Li2TiMoO4 (P-6m2)

This crystal was modelled from Li2HfMoO4 (P-6m2; itself made from LiNbO2 by substitution) by replacing Hf by Ti.

VASP relaxed the cell in PBEsol, with PBE PAW potentials (Li_sv, O, Ti_sv, Mo_sv), a 520 eV cutoff, Gaussian smearing of 0.1 eV. A copy was also relaxed with the machine-learned potential SevenNet-l3i5.

Computing times, on virtual CPUs of a shared server
Method | k-points | One run
PBEsol (VASP) | 16×16×4 | 3.7 min on 4 CPUs
SevenNet-l3i5 | n/a | 1.4 s on 1 CPU
One run is the wall time to compute the 8-atom cell from scratch, at fixed geometry with those k-points, plus any analysis of its bands, orbitals and charges, which differs between methods.

The density of states is a broadened average over interpolated bands, and can be 20% or more from the value at the Fermi level itself. PBEsol often misses the gap of magnetic compounds like this one. Bulk Li2TiMoO4 was computed with parallel spins. At its relaxed geometry under PBEsol, one antiparallel start ends within 15 meV per magnetic atom, so the true order is left open.

data_Li2TiMoO4
_symmetry_space_group_name_H-M 'P-6m2'
_symmetry_Int_Tables_number 187
_cell_length_a 2.805
_cell_length_b 2.805
_cell_length_c 10.43
_cell_angle_alpha 90
_cell_angle_beta 90
_cell_angle_gamma 120
loop_
_atom_site_label
_atom_site_fract_x
_atom_site_fract_y
_atom_site_fract_z
Li1 0.3333 0.6667 0.2319
O1 0.6667 0.3333 0.1198
O2 0 0 0.3694
Mo1 0.6667 0.3333 0.5
Ti1 0 0 0

At 0 K, SevenNet-l3i5 finds it unstable, with imaginary vibration at the zone centre (down to 48i cm⁻¹).

Formation energy (eV/atom): PBEsol gives −2.301
Spin moment per atom (μB): PBEsol gives 0.07
Volume per atom (Å³): PBEsol gives 8.88, SevenNet-l3i5 gives 9.50
Density of states at E_F (states/eV per atom): PBEsol gives 0.48

It has no band gap in PBEsol, and the states at the Fermi level are mainly Mo d and Ti d. In Quantum ESPRESSO, PBEsol gives a spin moment per atom of 0.00 μB and a density of states at E_F of 0.55 states/eV per atom. Local-orbital PBE in the program CP2K has no result, as it failed a test of convergence.